Relaxed structures: Ca3Pd2

One point defect at a time was put into Ca3Pd2: Ca-on-Pd antisite; B interstitial. The perfect cell has 30 atoms. Its lattice was held, and the atoms relaxed.

Ca3Pd2 (R-3), relaxed in r2SCAN:
{"group": "R-3", "cell": {"a": 8.922, "c": 16.884}, "sites": [["Ca", "3a", 0, 0, 0], ["Ca", "6c", 0, 0, 0.2036], ["Ca", "18f", 0.0119, 0.2616, 0.5933], ["Pd", "18f", 0.0212, 0.6094, 0.5657]]}

Ca3Pd2 (R-3), relaxed in PBEsol:
{"group": "R-3", "cell": {"a": 8.821, "c": 16.695}, "sites": [["Ca", "3a", 0, 0, 0], ["Ca", "6c", 0, 0, 0.2034], ["Ca", "18f", 0.0106, 0.2604, 0.5933], ["Pd", "18f", 0.0216, 0.6099, 0.5659]]}

A neutral Ca-on-Pd antisite in Ca3Pd2 (R-3), 30-atom cell, relaxed in r2SCAN:
30
Lattice="-8.9216 0 0 -4.4608 -7.7264 0 0 5.1509 11.2559" pbc="T T T"
Ca -8.851 -0.033 0.12
Ca -3.409 -4.555 1.229
Ca -6.655 -2.368 1.31
Ca -3.309 -0.651 1.458
Pd -9.87 -2.402 1.591
Pd -6.113 -5.816 1.692
Pd -6.404 0.501 1.807
Ca -8.905 -5.136 2.165
Ca -8.934 0.056 3.436
Pd -8.105 -2.748 3.742
Pd -11.461 -5.561 3.985
Pd -2.789 0.646 4.032
Ca -5.649 -4.466 4.368
Ca -11.074 -2.667 4.368
Ca -5.46 -0.497 4.448
Ca -8.895 -5.102 5.603
Ca -7.929 -1.894 6.396
Ca -2.289 0.089 6.936
Ca -7.646 1.824 6.904
Pd -1.908 3.017 7.337
Pd -10.296 -3.205 7.433
Pd -5.61 -0.211 7.488
Ca -4.174 -2.715 7.604
Ca -4.486 2.344 8.993
Ca -7.02 -2.702 9.229
Pd -3.797 -0.383 9.569
Pd -7.244 3.169 9.603
Ca -9.92 1.882 9.995
Ca -10.311 -1.903 10.113
Ca -6.684 0.281 10.257

A neutral Ca-on-Pd antisite in Ca3Pd2 (R-3), 30-atom cell, relaxed in PBEsol:
30
Lattice="-8.8206 0 0 -4.4103 -7.6389 0 0 5.0926 11.1299" pbc="T T T"
Ca -8.723 -0.03 0.129
Ca -3.367 -4.496 1.214
Ca -6.576 -2.36 1.288
Ca -3.282 -0.646 1.452
Pd -9.752 -2.366 1.571
Pd -6.04 -5.761 1.655
Pd -6.316 0.486 1.777
Ca -8.802 -5.072 2.14
Ca -8.828 0.043 3.408
Pd -7.998 -2.722 3.72
Pd -11.334 -5.491 3.929
Pd -2.759 0.638 3.983
Ca -5.58 -4.421 4.312
Ca -10.949 -2.625 4.326
Ca -5.414 -0.507 4.393
Ca -8.804 -5.06 5.537
Ca -7.828 -1.884 6.374
Ca -7.582 1.818 6.815
Ca -2.269 0.083 6.856
Pd -10.209 -3.174 7.328
Pd -1.899 2.992 7.255
Pd -5.534 -0.172 7.39
Ca -4.145 -2.67 7.508
Ca -4.443 2.333 8.884
Ca -6.889 -2.699 9.204
Pd -3.75 -0.371 9.47
Pd -7.184 3.146 9.487
Ca -9.821 1.842 9.881
Ca -10.174 -1.882 9.982
Ca -6.624 0.286 10.117

A neutral B interstitial in Ca3Pd2 (R-3), 30-atom cell, relaxed in r2SCAN:
31
Lattice="-8.9216 0 0 -4.4608 -7.7264 0 0 5.1509 11.2559" pbc="T T T"
Ca -6.783 -2.519 1.181
Ca -3.191 -0.644 1.204
Ca -3.423 -4.568 1.374
Pd -6.412 0.437 1.638
Pd -6.136 -5.757 1.662
Pd -9.809 -2.405 1.711
Ca -8.949 -5.192 2.214
Ca -8.852 -0.052 3.47
Pd -8.06 -2.854 3.867
Pd -2.749 0.529 3.885
Pd -11.372 -5.754 4.055
Ca -5.43 -0.759 4.133
Ca -5.763 -4.579 4.366
Ca -11.062 -2.765 4.396
Ca -4.486 2.346 5.726
Ca -7.934 -2.163 6.751
Pd -6.091 0.086 6.762
Ca -2.123 0.058 6.838
Ca -7.907 2.183 6.918
Pd -10.627 -3.118 7.358
Pd -1.924 3.024 7.358
Ca -4.54 -2.42 7.78
B -4.596 0.292 8.02
Ca -4.477 2.714 9.161
Pd -6.992 -2.959 9.533
Pd -3.43 -0.029 9.602
Pd -7.31 3.296 9.579
Ca -6.656 -0.033 9.892
Ca -10.085 -1.887 10.035
Ca -9.998 2.093 10.08
Ca -4.453 -2.491 11.245

A neutral B interstitial in Ca3Pd2 (R-3), 30-atom cell, relaxed in PBEsol:
31
Lattice="-8.8206 0 0 -4.4103 -7.6389 0 0 5.0926 11.1299" pbc="T T T"
Ca -6.703 -2.51 1.168
Ca -3.168 -0.646 1.188
Ca -3.372 -4.52 1.367
Pd -6.062 -5.695 1.637
Pd -6.343 0.42 1.618
Pd -9.703 -2.387 1.694
Ca -8.845 -5.145 2.196
Ca -8.753 -0.062 3.428
Pd -7.96 -2.831 3.829
Pd -2.72 0.516 3.839
Pd -11.23 -5.721 4.038
Ca -5.362 -0.78 4.077
Ca -5.68 -4.539 4.318
Ca -10.94 -2.737 4.352
Ca -4.42 2.34 5.661
Pd -6.033 0.119 6.638
Ca -7.844 -2.118 6.68
Ca -2.092 0.056 6.758
Ca -7.834 2.175 6.857
Pd -10.507 -3.073 7.28
Pd -1.914 2.996 7.281
Ca -4.493 -2.376 7.695
B -4.548 0.304 7.908
Ca -4.431 2.689 9.057
Pd -6.912 -2.914 9.431
Pd -3.4 -0.033 9.498
Pd -7.232 3.27 9.483
Ca -6.58 -0.017 9.771
Ca -9.957 -1.855 9.924
Ca -9.891 2.06 9.967
Ca -4.409 -2.467 11.122
